Orthorhombic CoRhBO4 from first principles

The starting structure is that of MgAlBO4 (Pnma), with Mg replaced by Co, and Al replaced by Rh.

VASP relaxed the atoms and the lattice in PBE+U, with PBE PAW potentials (B, O, Co, Rh_pv), a 520 eV cutoff, Gaussian smearing of 0.05 eV, U = 3.32 eV on Co d and 2×4×5 k-points along the computed cell's own vectors. r2SCAN was run once at that geometry, with no U, from the same starting spins. The spins are collinear and spin–orbit coupling is left out, so no moment has an orbital part. An atom's moment is the part within a sphere round it, so the atoms' moments needn't add up to the cell's. In a test, such moments on V to Ni lay typically 0.2 to 0.4 μB from measured ordered moments. In a test, a search of spin orders like the one below ended with antiparallel spins for three in four known antiferromagnets, and with parallel ones for seven in eight ferromagnets.

Computing times, on virtual CPUs of a shared Intel Xeon server
Method | k-points | Work | Runs | Total CPU time
PBE+U (VASP) | 2×4×5 | 1 cell of 28 atoms, relaxed | 6 | 5.1 h
r2SCAN (VASP) | 2×4×5 | 1 cell of 28 atoms, fixed geometry | 1 | 1.7 h
A total includes any relaxation, mostly from another method's geometry, and further runs for band edges, spin states, other properties or references, whose cells and meshes can differ.

The PBE+U formation energy is against the pure elements, each relaxed by the same method but with no U on Co. It includes the fitted corrections of Wang et al. (2021) that the Materials Project uses: −0.687 eV for each O and −1.638 eV for each Co. In a test on known compounds, such values lay typically 0.05 eV per atom from measured enthalpies, and over 0.18 in one case of ten. It doesn't show whether the crystal is stable against other compounds.

The crystal is orthorhombic (Pnma). Its 28-atom cell in extended XYZ format, in Å:
28
Lattice="10.16 0 0 0 5.9984 0 0 0 4.4612" pbc="T T T"
B 6.044 1.5 0.323
B 4.116 4.499 4.139
B 0.964 1.5 1.908
B 9.196 4.499 2.553
O 3.472 3.296 3.525
O 1.608 2.703 1.294
O 6.688 0.296 0.937
O 8.552 5.702 3.167
O 1.608 0.296 1.294
O 6.688 2.703 0.937
O 3.472 5.702 3.525
O 8.552 3.296 3.167
O 9.224 4.499 1.093
O 6.016 1.5 3.324
O 0.936 1.5 3.368
O 4.144 4.499 1.138
O 5.514 4.499 3.519
O 9.726 1.5 1.289
O 4.646 1.5 0.942
O 0.434 4.499 3.173
Co 2.236 4.499 2.188
Co 2.844 1.5 4.419
Co 7.924 1.5 2.273
Co 7.316 4.499 0.043
Rh 5.08 2.999 2.231
Rh 0 2.999 0
Rh 5.08 0 2.231
Rh 0 0 0

Spin moments in μB, in the same order of atoms:
PBE+U: 0.00 0.00 0.00 0.00 0.00 0.00 0.00 0.00 0.00 0.00 0.00 0.00 −0.02 0.02 −0.02 0.02 −0.02 0.02 −0.02 0.02 2.71 −2.71 2.71 −2.71 −0.02 0.02 −0.02 0.02
r2SCAN: 0.00 0.00 0.00 0.00 0.00 0.00 0.00 0.00 0.00 0.00 0.00 0.00 −0.03 0.03 −0.03 0.03 −0.03 0.03 −0.03 0.03 2.66 −2.66 2.66 −2.66 −0.01 0.01 −0.01 0.01

Property | Method and value
Net spin moment of the 28-atom cell | PBE+U gives 0.00 μB, r2SCAN gives 0.01 μB
Formation energy | PBE+U gives −1.790 eV/atom
Volume | PBE+U gives 9.71 Å³ per atom

In PBE+U the state given has antiparallel spins that cancel, and a gap at the computed k-points. Its spins started with sizes of 4 μB on Co. The crystal was first relaxed from a start with parallel spins, and two other patterns of signs were then tried at that geometry. The lower lay 8 meV per atom of Co below the first state, so it was relaxed in its turn and is the one given. The first had parallel spins, with a net moment of 12.00 μB for this cell. So small a difference leaves the true order open. The relaxation kept the symmetry of the atoms and their starting spins. Any distortions of under 0.02 Å were then averaged out.